Relaxed structures: AgIrS2

In AgIrS2, every Ag atom was replaced by Na or K. Each began in the structure of AgIrS2, and the atoms and the lattice relaxed within its symmetry.

AgIrS2 (R-3m), relaxed in LC-ωPBE (VASP):
{"group": "R-3m", "cell": {"a": 3.501, "c": 21.237}, "sites": [["Ag", "3a", 0, 0, 0], ["Ir", "3b", 0, 0, 0.5], ["S", "6c", 0, 0, 0.1109]]}

NaIrS2 (R-3m), unstable to distortion according to a learned potential, relaxed in PBEsol (Quantum ESPRESSO):
{"group": "R-3m", "cell": {"a": 3.612, "c": 22.57}, "sites": [["Ir", "3b", 0, 0, 0.5], ["Na", "3a", 0, 0, 0], ["S", "6c", 0, 0, 0.1166]]}

NaIrS2 (R-3m), unstable to distortion according to a learned potential, relaxed in LC-ωPBE (VASP):
{"group": "R-3m", "cell": {"a": 3.539, "c": 22.53}, "sites": [["Ir", "3b", 0, 0, 0.5], ["Na", "3a", 0, 0, 0], ["S", "6c", 0, 0, 0.1145]]}

NaIrS2 (R-3m), held on the lattice of AgIrS2, relaxed in r2SCAN (VASP):
{"group": "R-3m", "cell": {"a": 3.577, "c": 21.287}, "sites": [["Ir", "3b", 0, 0, 0.5], ["Na", "3a", 0, 0, 0], ["S", "6c", 0, 0, 0.1139]]}

NaIrS2 (R-3m), held on the lattice of AgIrS2, relaxed in PBEsol (Quantum ESPRESSO):
{"group": "R-3m", "cell": {"a": 3.551, "c": 21.041}, "sites": [["Ir", "3b", 0, 0, 0.5], ["Na", "3a", 0, 0, 0], ["S", "6c", 0, 0, 0.1145]]}
